Relaxed structures: CuBSe2

In CuBSe2, a fraction x of the B atoms was replaced by Tl. Every composition used one cell of 8 atoms with 2 of these sites, and the atoms and the lattice relaxed.

Cu2TlBSe4 (I-4), relaxed in rVV10 (VASP):
{"group": "I-4", "cell": {"a": 5.619, "c": 11.267}, "sites": [["B", "2b", 0, 0, 0.5], ["Cu", "2a", 0, 0, 0], ["Cu", "2c", 0, 0.5, 0.25], ["Se", "8g", 0.1963, 0.2456, 0.3964], ["Tl", "2d", 0, 0.5, 0.75]]}

Cu2TlBSe4 (I-4), relaxed in HSE06 (our DFT code):
{"group": "I-4", "cell": {"a": 5.572, "c": 10.934}, "sites": [["B", "2b", 0, 0, 0.5], ["Cu", "2a", 0, 0, 0], ["Cu", "2c", 0, 0.5, 0.25], ["Se", "8g", 0.2001, 0.2381, 0.3947], ["Tl", "2d", 0, 0.5, 0.75]]}

Cu2TlBSe4 (I-4), relaxed in r2SCAN0 (VASP):
{"group": "I-4", "cell": {"a": 5.543, "c": 10.847}, "sites": [["B", "2b", 0, 0, 0.5], ["Cu", "2a", 0, 0, 0], ["Cu", "2c", 0, 0.5, 0.25], ["Se", "8g", 0.2011, 0.238, 0.3941], ["Tl", "2d", 0, 0.5, 0.75]]}

CuTlSe2 (I-42d), relaxed in rVV10 (VASP):
{"group": "I-42d", "cell": {"a": 6.001, "c": 12.093}, "sites": [["Cu", "4a", 0, 0, 0], ["Se", "8d", 0.1999, 0.75, 0.125], ["Tl", "4b", 0, 0, 0.5]]}

CuTlSe2 (I-42d), relaxed in HSE06 (VASP):
{"group": "I-42d", "cell": {"a": 5.884, "c": 11.91}, "sites": [["Cu", "4a", 0, 0, 0], ["Se", "8d", 0.2145, 0.75, 0.125], ["Tl", "4b", 0, 0, 0.5]]}
